Computed properties of InGaAl4N3P3 (Cm)

InGaAl4N3P3 was derived from Ga2Al4N3P3 (Cm; itself made from AlN by substitution) by replacing 50% of the Ga by In in an ordered pattern.

Structure relaxed by HSE06 in our DFT code. Relaxed separately: r2SCAN (our DFT code) and the machine-learned potential PET-MAD-S 1.6.

Computing times, on virtual CPUs of a shared AMD EPYC server
Method | k-points | One run
HSE06 (our DFT code) | 5×3×5 | 68 s on 2 CPUs
r2SCAN (our DFT code) | 8×5×8 | 2.2 min on 1 CPU
TPSS (VASP) | 8×5×8 | not given
MN15-L (VASP) | 8×5×8 | not given
PBE0 (VASP) | 4×3×4 | not given
PET-MAD-S 1.6 | n/a | under 1 s on 1 CPU
One run is the wall time to compute the 12-atom cell from scratch, at fixed geometry with those k-points, plus any analysis of its bands, orbitals and charges, which differs between methods. Semilocal runs correct the energies, forces and stresses of HSE06 (our DFT code) for a coarse k-mesh, and a single run's time leaves them out.

The formation energy's elemental references include orthorhombic P. The HSE06 k-mesh is coarse, which can put its gap about 0.05 eV off.

The crystal is monoclinic (Cm). Its primitive cell in POSCAR format:
InGaAl4N3P3
1.0
0 3.5488 0
0.0046 0 5.7493
9.2595 -1.7744 0.0075
N Al P In Ga
3 4 3 1 1
Direct
0.4427 0.1274 0.8854
0.1208 0.1298 0.2417
0.2145 0.6328 0.429
0.442 0.454 0.884
0.9005 0.0377 0.801
0.1281 0.4588 0.2562
0.2098 0.9649 0.4195
0.5599 0.5938 0.1197
0.7749 0.1249 0.5497
0.885 0.6309 0.7701
0.5591 0.0304 0.1182
0.7628 0.5346 0.5255

At 0 K, HSE06 finds no imaginary vibration at the zone centre.

Method | Band gap (eV) | Formation energy (eV/atom) | Volume per atom (Å³) | Bulk modulus (GPa)
HSE06 | 1.05 | −0.651 | 15.74 | n/a
r2SCAN | 0.61 | −0.722 | 15.80 | n/a
PET-MAD-S 1.6 | n/a | −0.716 | 15.77 | 119

In HSE06 the gap is indirect. PBE0 typically makes a semiconductor's gap 0.5 eV too wide. The hybrid PBE0 in the program VASP disagrees on the band gap, giving 1.75 eV. WC in the program GPAW disagrees on the band gap, giving 0.18 eV.